Mg5PdAl (P4/mmm)

Mg5PdAl was built from Mg5PdIn (P4/mmm) by replacing In by Al.

r2SCAN: meta-GGA DFT, gave the structure
HSE06: hybrid DFT, relaxed for itself
PBEsol: plane-wave DFT, relaxed for itself

Computing times, on virtual CPUs of a shared AMD EPYC server
Method | k-points | One run
r2SCAN | 8×8×5 | 35 s on 1 CPU
PBEsol | 8×8×5 | 24 s on 1 CPU
r2SCAN+SOC | 8×8×5 | 60 s on 1 CPU
HISS | 7×7×4 | 30 s on 4 CPUs
HSE06 | 7×7×4 | 30 s on 4 CPUs
One run is the wall time to compute the 7-atom cell from scratch, at fixed geometry with those k-points, plus any analysis of its bands, orbitals and charges, which differs between methods.

The resistivity is only the part that phonons cause in a perfect, ordered crystal, by the Boltzmann equation with harmonic phonons and no thermal expansion. In tests, half of 74 compounds measured 1.1 to 2 times r2SCAN's value, or 1.2 to 2.1 times PBEsol's, in part from their defects. A quarter measured more, carbides often several times as much, and a few about a third less than was computed. The mean over directions is the inverse of the mean conductivity, and is near a polycrystal's value. HSE06 tends to make a metal's bands too wide and its moments too large, so a GGA is often nearer to measurement.

Tetragonal, P4/mmm (No. 123), with a = 4.495 Å, c = 7.052 Å
Mg 1a (0, 0, 0), 4i (0, 1/2, 0.288)
Pd 1b (0, 0, 1/2)
Al 1c (1/2, 1/2, 0)

Formation energy (eV/atom): r2SCAN gives −0.223, HSE06 gives −0.266, PBEsol gives −0.208
Volume per atom (Å³): r2SCAN gives 20.36, HSE06 gives 20.56, PBEsol gives 20.24
Resistivity from phonons at 300 K (mean over directions), in μΩ cm: r2SCAN gives 6.99, PBEsol gives 6.79
Bulk modulus (GPa): HSE06 gives 53, PBEsol gives 54

It has no band gap in r2SCAN. It has none in HISS or HSE06 either.

At 0 K, r2SCAN finds no imaginary vibration in a supercell of 126 atoms, though the machine-learned potential PET-OMat-S finds it unstable, with imaginary vibration in a supercell of 56 atoms (down to 108i cm⁻¹).